Relaxed structures: Pt2Ag3

The outermost plane of Ag on both faces of a (110) film of Pt2Ag3 was replaced by Li, Cu or Au. The film has 20 atoms in its cell. They relaxed, at the in-plane lattice that an earlier step gave it.

A (110) film of Pt2Ag3, about 9 Å thick ({210} on the underlying cubic axes), relaxed in PBEsol:
20
Lattice="3.9952 0 0 0 8.9222 0 0 0 21.0865" pbc="T T F"
Pt 1.998 1.125 6.696
Ag 0 5.802 6.659
Ag 1.998 3.923 7.362
Pt 0 8.508 7.404
Ag 0 2.245 8.272
Ag 1.998 6.717 8.255
Ag 1.998 0.466 9.266
Pt 0 4.865 9.258
Pt 1.998 3.183 10.131
Ag 0 7.54 10.062
Ag 0 1.382 11.024
Pt 1.998 5.739 10.956
Pt 0 4.057 11.828
Ag 1.998 8.456 11.82
Ag 1.998 2.205 12.832
Ag 0 6.677 12.815
Pt 0 0.414 13.683
Ag 1.998 4.999 13.724
Ag 0 3.121 14.428
Pt 1.998 7.797 14.39

A (110) film of Pt2Ag3, about 9 Å thick ({210} on the underlying cubic axes), relaxed in r2SCAN:
20
Lattice="3.9952 0 0 0 8.9222 0 0 0 21.0865" pbc="T T F"
Pt 1.998 1.081 6.611
Ag 0 5.759 6.575
Ag 1.998 3.883 7.291
Pt 0 8.469 7.334
Ag 0 2.219 8.229
Ag 1.998 6.685 8.207
Ag 1.998 0.455 9.234
Pt 0 4.849 9.237
Ag 0 7.538 10.05
Pt 1.998 3.178 10.13
Ag 0 1.384 11.037
Pt 1.998 5.744 10.956
Pt 0 4.074 11.85
Ag 1.998 8.468 11.852
Ag 1.998 2.237 12.88
Ag 0 6.703 12.857
Pt 0 0.453 13.753
Ag 1.998 5.039 13.795
Ag 0 3.164 14.511
Pt 1.998 7.841 14.476

A (110) film of Pt2Ag3, about 9 Å thick ({210} on the underlying cubic axes), with Li for the outermost Ag, relaxed in PBEsol:
20
Lattice="3.9952 0 0 0 8.9222 0 0 0 20.7693" pbc="T T F"
Pt 1.998 1.13 6.55
Li 0 5.964 6.503
Ag 1.998 3.928 7.274
Pt 0 8.513 7.294
Ag 0 2.257 8.128
Ag 1.998 6.693 8.057
Pt 0 4.895 9.037
Ag 1.998 0.465 9.115
Ag 0 7.53 9.9
Pt 1.998 3.19 9.996
Pt 1.998 5.732 10.773
Ag 0 1.392 10.869
Pt 0 4.027 11.733
Ag 1.998 8.457 11.654
Ag 0 6.665 12.641
Ag 1.998 2.229 12.712
Pt 0 0.409 13.475
Ag 1.998 4.995 13.495
Pt 1.998 7.792 14.219
Li 0 2.958 14.266

A (110) film of Pt2Ag3, about 9 Å thick ({210} on the underlying cubic axes), with Li for the outermost Ag, relaxed in r2SCAN:
20
Lattice="3.9952 0 0 0 8.9222 0 0 0 20.7693" pbc="T T F"
Li 0 5.962 6.432
Pt 1.998 1.086 6.47
Ag 1.998 3.901 7.208
Pt 0 8.471 7.224
Ag 1.998 6.664 8.009
Ag 0 2.233 8.086
Pt 0 4.883 9.003
Ag 1.998 0.455 9.087
Ag 0 7.528 9.889
Pt 1.998 3.19 9.993
Pt 1.998 5.732 10.777
Ag 0 1.395 10.88
Ag 1.998 8.467 11.683
Pt 0 4.039 11.766
Ag 0 6.69 12.683
Ag 1.998 2.258 12.76
Pt 0 0.452 13.545
Ag 1.998 5.021 13.562
Li 0 2.96 14.338
Pt 1.998 7.836 14.299

A (110) film of Pt2Ag3, about 9 Å thick ({210} on the underlying cubic axes), with Cu for the outermost Ag, relaxed in PBEsol:
20
Lattice="3.9952 0 0 0 8.9222 0 0 0 20.7693" pbc="T T F"
Pt 1.998 1.114 6.542
Cu 0 5.903 6.803
Ag 1.998 4.007 7.192
Pt 0 8.473 7.238
Ag 0 2.264 8.082
Ag 1.998 6.728 8.115
Ag 1.998 0.47 9.105
Pt 0 4.879 9.097
Pt 1.998 3.192 9.949
Ag 0 7.541 9.923
Ag 0 1.381 10.846
Pt 1.998 5.73 10.82
Pt 0 4.043 11.673
Ag 1.998 8.452 11.665
Ag 1.998 2.194 12.655
Ag 0 6.659 12.687
Pt 0 0.449 13.531
Ag 1.998 4.916 13.578
Cu 0 3.019 13.966
Pt 1.998 7.808 14.227

A (110) film of Pt2Ag3, about 9 Å thick ({210} on the underlying cubic axes), with Cu for the outermost Ag, relaxed in r2SCAN:
20
Lattice="3.9952 0 0 0 8.9222 0 0 0 20.7693" pbc="T T F"
Pt 1.998 1.067 6.458
Cu 0 5.858 6.75
Ag 1.998 3.972 7.112
Pt 0 8.426 7.164
Ag 0 2.24 8.031
Ag 1.998 6.698 8.074
Ag 1.998 0.461 9.071
Pt 0 4.862 9.075
Pt 1.998 3.188 9.946
Ag 0 7.54 9.914
Pt 1.998 5.734 10.824
Ag 0 1.382 10.855
Pt 0 4.06 11.695
Ag 1.998 8.461 11.698
Ag 1.998 2.224 12.696
Ag 0 6.682 12.738
Pt 0 0.496 13.605
Ag 1.998 4.95 13.658
Cu 0 3.065 14.019
Pt 1.998 7.855 14.311

A (110) film of Pt2Ag3, about 9 Å thick ({210} on the underlying cubic axes), with Au for the outermost Ag, relaxed in PBEsol:
20
Lattice="3.9952 0 0 0 8.9222 0 0 0 20.7693" pbc="T T F"
Pt 1.998 1.111 6.531
Au 0 5.792 6.576
Ag 1.998 3.911 7.149
Pt 0 8.491 7.205
Ag 0 2.235 8.099
Ag 1.998 6.736 8.133
Ag 1.998 0.464 9.102
Pt 0 4.852 9.122
Ag 0 7.545 9.916
Pt 1.998 3.182 9.954
Pt 1.998 5.741 10.815
Ag 0 1.377 10.854
Pt 0 4.07 11.647
Ag 1.998 8.458 11.667
Ag 1.998 2.186 12.636
Ag 0 6.687 12.67
Pt 0 0.431 13.564
Ag 1.998 5.011 13.62
Au 0 3.131 14.193
Pt 1.998 7.811 14.238

A (110) film of Pt2Ag3, about 9 Å thick ({210} on the underlying cubic axes), with Au for the outermost Ag, relaxed in r2SCAN:
20
Lattice="3.9952 0 0 0 8.9222 0 0 0 20.7693" pbc="T T F"
Pt 1.998 1.06 6.442
Au 0 5.737 6.512
Ag 1.998 3.855 7.06
Pt 0 8.448 7.133
Ag 0 2.207 8.053
Ag 1.998 6.704 8.093
Ag 1.998 0.452 9.068
Pt 0 4.833 9.108
Ag 0 7.544 9.906
Pt 1.998 3.174 9.951
Pt 1.998 5.748 10.818
Ag 0 1.378 10.863
Pt 0 4.09 11.661
Ag 1.998 8.47 11.701
Ag 1.998 2.218 12.676
Ag 0 6.715 12.716
Pt 0 0.474 13.636
Ag 1.998 5.067 13.709
Au 0 3.185 14.258
Pt 1.998 7.862 14.327
